Relaxed structures: Nb3CN2

The amount of Ta in Nb3CN2 was varied, by putting it in place of one Nb atom (next to 1 C and 5 N) in cells of 54, 30 and 12 atoms. In each cell the atoms and the lattice relaxed.

Nb3CN2 (I4/mmm), relaxed in LAK (VASP):
{"group": "I4/mmm", "cell": {"a": 3.191, "c": 13.649}, "sites": [["C", "2a", 0, 0, 0], ["N", "4e", 0, 0, 0.3293], ["Nb", "2b", 0, 0, 0.5], ["Nb", "4e", 0, 0, 0.1544]]}

Ta substituting for Nb (next to 1 C and 5 N) in Nb3CN2 (I4/mmm), 3.7% Ta, relaxed in PBEsol (VASP):
{"group": "I4mm", "cell": {"a": 9.333, "c": 13.246}, "sites": [["C", "2a", 0, 0, 0.001], ["C", "8c", 0.1666, 0.1666, 0.5003], ["C", "8d", 0, 0.3337, 0.9999], ["N", "2a", 0, 0, 0.3308], ["N", "2a", 0, 0, 0.6668], ["N", "8c", 0.1643, 0.1643, 0.1673], ["N", "8c", 0.1663, 0.1663, 0.8326], ["N", "8d", 0, 0.3322, 0.6671], ["N", "8d", 0, 0.3331, 0.333], ["Nb", "2a", 0, 0, 0.4995], ["Nb", "2a", 0, 0, 0.8383], ["Nb", "8c", 0.1668, 0.1668, 0.9993], ["Nb", "8c", 0.1674, 0.1674, 0.3384], ["Nb", "8c", 0.1683, 0.1683, 0.6623], ["Nb", "8d", 0, 0.3329, 0.5002], ["Nb", "8d", 0, 0.3335, 0.8377], ["Nb", "8d", 0, 0.3359, 0.1622], ["Ta", "2a", 0, 0, 0.1618]]}

Ta substituting for Nb (next to 1 C and 5 N) in Nb3CN2 (I4/mmm), 6.67% Ta, relaxed in PBEsol (VASP) (doubtful: the cells may differ in a second way, such as a distortion that only some of them made, so their differences needn't come from the stated change):
{"group": "I4", "cell": {"a": 6.976, "c": 13.183}, "sites": [["C", "2a", 0, 0, 0.3992], ["C", "8c", 0.1018, 0.2975, 0.8998], ["N", "2a", 0, 0, 0.0681], ["N", "2a", 0, 0, 0.7336], ["N", "8c", 0.1082, 0.2862, 0.2328], ["N", "8c", 0.1106, 0.2893, 0.5672], ["Nb", "2a", 0, 0, 0.5631], ["Nb", "2a", 0, 0, 0.9], ["Nb", "8c", 0.0875, 0.3146, 0.7357], ["Nb", "8c", 0.0909, 0.3163, 0.0638], ["Nb", "8c", 0.0967, 0.303, 0.4006], ["Ta", "2a", 0, 0, 0.2366]]}

Ta substituting for Nb (next to 1 C and 5 N) in Nb3CN2 (I4/mmm), 16.7% Ta, relaxed in PBEsol (VASP):
12
Lattice="-3.1138 3.1138 0 -3.1146 -3.1146 0 1.5573 1.5573 6.6133" pbc="T T T"
C 0 0 0
Nb -1.557 1.557 0.035
Nb -3.114 0 2.122
Nb 0 0 2.136
N -1.557 -1.557 2.213
N -1.557 1.557 2.247
N -3.114 0 4.404
N 0 0 4.39
Nb -1.557 -1.557 4.473
Ta -1.557 1.557 4.465
Nb 0 0 6.608
C -1.557 1.557 6.588

Ta substituting for Nb (next to 1 C and 5 N) in Nb3CN2 (I4/mmm), 16.7% Ta, relaxed in LAK (VASP):
12
Lattice="-3.1808 3.1808 0 -3.1805 -3.1805 0 1.5902 1.5902 6.8387" pbc="T T T"
Nb -1.59 -1.59 0.003
Nb -1.59 1.59 0.03
Nb -3.181 0 2.07
Nb 0 0 2.093
N -1.59 -1.59 2.34
N -1.59 1.59 2.43
N -3.181 0 4.531
N 0 0 4.508
Nb -1.59 -1.59 4.74
Ta -1.59 1.59 4.687
C -1.59 -1.59 6.832
C -1.59 1.59 6.769
